Relaxed structures: Cu3N

In Cu3N, one Cu atom in 24 was replaced by P, Cr or W. All runs used one cell of 32 atoms, in which the atoms and the lattice relaxed.

Cu3N (Pm-3m), relaxed in SOGGA (VASP):
{"group": "Pm-3m", "cell": {"a": 3.759}, "sites": [["Cu", "3c", 0, 0.5, 0.5], ["N", "1b", 0.5, 0.5, 0.5]]}

Cu3N (Pm-3m), relaxed in PBE0 (our DFT code):
{"group": "Pm-3m", "cell": {"a": 3.816}, "sites": [["Cu", "3c", 0, 0.5, 0.5], ["N", "1b", 0.5, 0.5, 0.5]]}

P substituting for Cu in Cu3N (Pm-3m), 1 in 24, relaxed in r2SCAN (our DFT code):
32
Lattice="7.6786 -0.014 0 -0.0138 7.5501 0 0 0 7.55" pbc="T T T"
Cu 1.852 1.874 0.028
Cu 1.846 0.019 1.88
P 0.141 1.861 1.88
N 2.415 1.872 1.88
Cu 4.175 1.891 1.88
N 6.044 1.898 1.88
Cu 1.768 3.717 1.88
Cu 5.772 3.803 1.88
N 1.849 5.644 1.88
Cu 3.761 5.657 1.88
N 5.687 5.667 1.88
Cu 7.619 5.657 1.88
Cu 5.765 7.532 1.88
Cu 1.852 1.874 3.732
Cu 5.78 1.891 3.79
Cu 1.869 5.646 3.765
Cu 5.688 5.661 3.769
Cu 5.706 -0.006 5.655
N 1.865 1.878 5.655
Cu 3.779 1.88 5.655
N 5.706 1.882 5.655
Cu 7.636 1.871 5.655
Cu 1.875 3.763 5.655
Cu 5.699 3.771 5.655
Cu 7.621 5.649 5.655
N 1.861 5.653 5.655
Cu 3.779 5.655 5.655
N 5.699 5.658 5.655
Cu 1.869 7.543 5.655
Cu 5.78 1.891 7.52
Cu 1.869 5.646 7.545
Cu 5.688 5.661 7.541

P substituting for Cu in Cu3N (Pm-3m), 1 in 24, relaxed in PBEsol (our DFT code):
32
Lattice="7.6313 -0.0112 0 -0.011 7.5044 0 0 0 7.5041" pbc="T T T"
Cu 1.774 1.864 0.026
Cu 1.828 0.015 1.869
P 0.168 1.847 1.869
N 2.392 1.862 1.869
Cu 4.147 1.88 1.869
N 6.012 1.888 1.869
Cu 1.77 3.702 1.869
Cu 5.753 3.78 1.869
N 1.857 5.611 1.869
Cu 3.756 5.627 1.869
N 5.667 5.635 1.869
Cu 7.588 5.627 1.869
Cu 5.751 7.49 1.869
Cu 1.774 1.864 3.711
Cu 1.867 5.614 3.743
Cu 5.665 5.628 3.746
Cu 5.752 1.88 3.766
Cu 5.665 -0.005 5.621
N 1.851 1.867 5.621
Cu 3.749 1.87 5.621
N 5.66 1.873 5.621
Cu 7.582 1.862 5.621
Cu 1.864 3.741 5.621
Cu 5.66 3.75 5.621
N 1.853 5.62 5.621
Cu 3.76 5.622 5.621
N 5.669 5.625 5.621
Cu 7.578 5.617 5.621
Cu 1.86 7.498 5.621
Cu 5.752 1.88 7.475
Cu 1.867 5.614 7.499
Cu 5.665 5.628 7.496

P substituting for Cu in Cu3N (Pm-3m), 1 in 24, relaxed in SOGGA (VASP):
32
Lattice="7.6115 -0.013 0 -0.0128 7.4921 0 0 0 7.4919" pbc="T T T"
Cu 1.77 1.861 0.026
Cu 1.816 0.015 1.866
P 0.173 1.836 1.866
N 2.385 1.861 1.866
Cu 4.138 1.884 1.866
N 6.003 1.886 1.866
Cu 1.724 3.694 1.866
Cu 5.751 3.774 1.866
N 1.849 5.601 1.866
Cu 3.742 5.616 1.866
N 5.648 5.626 1.866
Cu 7.564 5.624 1.866
Cu 5.735 7.479 1.866
Cu 1.77 1.861 3.705
Cu 1.859 5.603 3.736
Cu 5.645 5.618 3.74
Cu 5.747 1.874 3.759
Cu 5.651 -0.007 5.612
N 1.851 1.863 5.612
Cu 3.744 1.865 5.612
N 5.65 1.867 5.612
Cu 7.566 1.856 5.612
Cu 1.859 3.734 5.612
Cu 5.646 3.741 5.612
N 1.846 5.609 5.612
Cu 3.748 5.61 5.612
N 5.652 5.613 5.612
Cu 7.556 5.605 5.612
Cu 1.854 7.484 5.612
Cu 5.747 1.874 7.464
Cu 1.859 5.603 7.487
Cu 5.645 5.618 7.483

P substituting for Cu in Cu3N (Pm-3m), 1 in 24, relaxed in r2SCAN+rVV10 (our DFT code):
32
Lattice="7.6514 -0.0307 0 -0.0302 7.5192 0 0 0 7.5238" pbc="T T T"
Cu 2.02 1.866 0.017
Cu 5.697 -0.007 1.874
P 0.093 1.772 1.874
N 2.368 1.846 1.874
Cu 4.128 1.904 1.874
N 5.991 1.914 1.874
Cu 1.411 3.651 1.874
Cu 5.728 3.805 1.874
N 1.786 5.573 1.874
Cu 3.689 5.648 1.874
N 5.601 5.658 1.874
Cu 7.535 5.659 1.874
Cu 1.763 7.507 1.874
Cu 2.02 1.866 3.73
Cu 1.833 5.581 3.749
Cu 5.779 1.891 3.774
Cu 5.627 5.64 3.756
Cu 5.736 -0.011 5.635
Cu 0.02 1.869 5.635
N 1.923 1.857 5.635
Cu 3.837 1.863 5.635
N 5.758 1.871 5.635
Cu 1.886 3.736 5.635
Cu 5.721 3.753 5.635
N 1.85 5.617 5.635
Cu 3.76 5.626 5.635
N 5.675 5.63 5.635
Cu 7.59 5.616 5.635
Cu 1.874 7.498 5.635
Cu 5.779 1.891 7.497
Cu 1.833 5.581 7.522
Cu 5.627 5.64 7.515

Cr substituting for Cu in Cu3N (Pm-3m), 1 in 24, spin-polarized, relaxed in r2SCAN (our DFT code):
{"group": "P4/mmm", "cell": {"a": 7.571, "c": 7.658}, "sites": [["Cr", "1a", 0, 0, 0], ["Cu", "1b", 0, 0, 0.5], ["Cu", "1c", 0.5, 0.5, 0], ["Cu", "1d", 0.5, 0.5, 0.5], ["Cu", "2e", 0, 0.5, 0.5], ["Cu", "2f", 0, 0.5, 0], ["Cu", "8s", 0, 0.2512, 0.2586], ["Cu", "8t", 0.2501, 0.5, 0.2496], ["N", "2g", 0, 0, 0.2591], ["N", "2h", 0.5, 0.5, 0.2499], ["N", "4i", 0, 0.5, 0.2497]]}

Cr substituting for Cu in Cu3N (Pm-3m), 1 in 24, spin-polarized, relaxed in PBEsol (our DFT code):
{"group": "P4/mmm", "cell": {"a": 7.535, "c": 7.549}, "sites": [["Cr", "1a", 0, 0, 0], ["Cu", "1b", 0, 0, 0.5], ["Cu", "1c", 0.5, 0.5, 0], ["Cu", "1d", 0.5, 0.5, 0.5], ["Cu", "2e", 0, 0.5, 0.5], ["Cu", "2f", 0, 0.5, 0], ["Cu", "8s", 0, 0.2511, 0.254], ["Cu", "8t", 0.2502, 0.5, 0.2503], ["N", "2g", 0, 0, 0.254], ["N", "2h", 0.5, 0.5, 0.2498], ["N", "4i", 0, 0.5, 0.2502]]}

Cr substituting for Cu in Cu3N (Pm-3m), 1 in 24, spin-polarized, relaxed in SOGGA (VASP):
{"group": "P4/mmm", "cell": {"a": 7.521, "c": 7.534}, "sites": [["Cr", "1a", 0, 0, 0], ["Cu", "1b", 0, 0, 0.5], ["Cu", "1c", 0.5, 0.5, 0], ["Cu", "1d", 0.5, 0.5, 0.5], ["Cu", "2e", 0, 0.5, 0.5], ["Cu", "2f", 0, 0.5, 0], ["Cu", "8s", 0, 0.2511, 0.2546], ["Cu", "8t", 0.2502, 0.5, 0.2503], ["N", "2g", 0, 0, 0.2536], ["N", "2h", 0.5, 0.5, 0.2498], ["N", "4i", 0, 0.5, 0.2502]]}

Cr substituting for Cu in Cu3N (Pm-3m), 1 in 24, spin-polarized, relaxed in r2SCAN+rVV10 (our DFT code):
{"group": "P4/mmm", "cell": {"a": 7.545, "c": 7.624}, "sites": [["Cr", "1a", 0, 0, 0], ["Cu", "1b", 0, 0, 0.5], ["Cu", "1c", 0.5, 0.5, 0], ["Cu", "1d", 0.5, 0.5, 0.5], ["Cu", "2e", 0, 0.5, 0.5], ["Cu", "2f", 0, 0.5, 0], ["Cu", "8s", 0, 0.2512, 0.2586], ["Cu", "8t", 0.2501, 0.5, 0.2495], ["N", "2g", 0, 0, 0.2586], ["N", "2h", 0.5, 0.5, 0.2499], ["N", "4i", 0, 0.5, 0.2497]]}

Cr substituting for Cu in Cu3N (Pm-3m), 1 in 24, spin-polarized, relaxed in PBE0 (our DFT code):
{"group": "P4/mmm", "cell": {"a": 7.63, "c": 7.744}, "sites": [["Cr", "1a", 0, 0, 0], ["Cu", "1b", 0, 0, 0.5], ["Cu", "1c", 0.5, 0.5, 0], ["Cu", "1d", 0.5, 0.5, 0.5], ["Cu", "2e", 0, 0.5, 0.5], ["Cu", "2f", 0, 0.5, 0], ["Cu", "8s", 0, 0.2511, 0.2587], ["Cu", "8t", 0.2501, 0.5, 0.2494], ["N", "2g", 0, 0, 0.2608], ["N", "2h", 0.5, 0.5, 0.2499], ["N", "4i", 0, 0.5, 0.2499]]}

Cr substituting for Cu in Cu3N (Pm-3m), 1 in 24, spin-polarized, relaxed in HSE06 (our DFT code):
{"group": "P4/mmm", "cell": {"a": 7.632, "c": 7.745}, "sites": [["Cr", "1a", 0, 0, 0], ["Cu", "1b", 0, 0, 0.5], ["Cu", "1c", 0.5, 0.5, 0], ["Cu", "1d", 0.5, 0.5, 0.5], ["Cu", "2e", 0, 0.5, 0.5], ["Cu", "2f", 0, 0.5, 0], ["Cu", "8s", 0, 0.2511, 0.2586], ["Cu", "8t", 0.2501, 0.5, 0.2494], ["N", "2g", 0, 0, 0.2607], ["N", "2h", 0.5, 0.5, 0.2499], ["N", "4i", 0, 0.5, 0.2499]]}

W substituting for Cu in Cu3N (Pm-3m), 1 in 24, spin-polarized, relaxed in r2SCAN (our DFT code):
{"group": "P4/mmm", "cell": {"a": 7.631, "c": 7.606}, "sites": [["Cu", "1b", 0, 0, 0.5], ["Cu", "1c", 0.5, 0.5, 0], ["Cu", "1d", 0.5, 0.5, 0.5], ["Cu", "2e", 0, 0.5, 0.5], ["Cu", "2f", 0, 0.5, 0], ["Cu", "8s", 0, 0.2542, 0.2357], ["Cu", "8t", 0.2504, 0.5, 0.2523], ["N", "2g", 0, 0, 0.2583], ["N", "2h", 0.5, 0.5, 0.2496], ["N", "4i", 0, 0.5, 0.2531], ["W", "1a", 0, 0, 0]]}

W substituting for Cu in Cu3N (Pm-3m), 1 in 24, spin-polarized, relaxed in PBEsol (our DFT code):
{"group": "P4/mmm", "cell": {"a": 7.576, "c": 7.568}, "sites": [["Cu", "1b", 0, 0, 0.5], ["Cu", "1c", 0.5, 0.5, 0], ["Cu", "1d", 0.5, 0.5, 0.5], ["Cu", "2e", 0, 0.5, 0.5], ["Cu", "2f", 0, 0.5, 0], ["Cu", "8s", 0, 0.2541, 0.2331], ["Cu", "8t", 0.2504, 0.5, 0.2524], ["N", "2g", 0, 0, 0.2593], ["N", "2h", 0.5, 0.5, 0.2496], ["N", "4i", 0, 0.5, 0.2533], ["W", "1a", 0, 0, 0]]}

W substituting for Cu in Cu3N (Pm-3m), 1 in 24, spin-polarized, relaxed in LDA (VASP):
{"group": "P4/mmm", "cell": {"a": 7.501, "c": 7.512}, "sites": [["Cu", "1b", 0, 0, 0.5], ["Cu", "1c", 0.5, 0.5, 0], ["Cu", "1d", 0.5, 0.5, 0.5], ["Cu", "2e", 0, 0.5, 0.5], ["Cu", "2f", 0, 0.5, 0], ["Cu", "8s", 0, 0.2539, 0.2331], ["Cu", "8t", 0.2504, 0.5, 0.2524], ["N", "2g", 0, 0, 0.2604], ["N", "2h", 0.5, 0.5, 0.2497], ["N", "4i", 0, 0.5, 0.2534], ["W", "1a", 0, 0, 0]]}

W substituting for Cu in Cu3N (Pm-3m), 1 in 24, spin-polarized, relaxed in SOGGA (VASP):
{"group": "P4/mmm", "cell": {"a": 7.561, "c": 7.557}, "sites": [["Cu", "1b", 0, 0, 0.5], ["Cu", "1c", 0.5, 0.5, 0], ["Cu", "1d", 0.5, 0.5, 0.5], ["Cu", "2e", 0, 0.5, 0.5], ["Cu", "2f", 0, 0.5, 0], ["Cu", "8s", 0, 0.254, 0.2338], ["Cu", "8t", 0.2504, 0.5, 0.2521], ["N", "2g", 0, 0, 0.2594], ["N", "2h", 0.5, 0.5, 0.2496], ["N", "4i", 0, 0.5, 0.2533], ["W", "1a", 0, 0, 0]]}

W substituting for Cu in Cu3N (Pm-3m), 1 in 24, spin-polarized, relaxed in r2SCAN+rVV10 (our DFT code):
{"group": "P4/mmm", "cell": {"a": 7.597, "c": 7.585}, "sites": [["Cu", "1b", 0, 0, 0.5], ["Cu", "1c", 0.5, 0.5, 0], ["Cu", "1d", 0.5, 0.5, 0.5], ["Cu", "2e", 0, 0.5, 0.5], ["Cu", "2f", 0, 0.5, 0], ["Cu", "8s", 0, 0.254, 0.2368], ["Cu", "8t", 0.2504, 0.5, 0.2522], ["N", "2g", 0, 0, 0.2586], ["N", "2h", 0.5, 0.5, 0.2496], ["N", "4i", 0, 0.5, 0.253], ["W", "1a", 0, 0, 0]]}
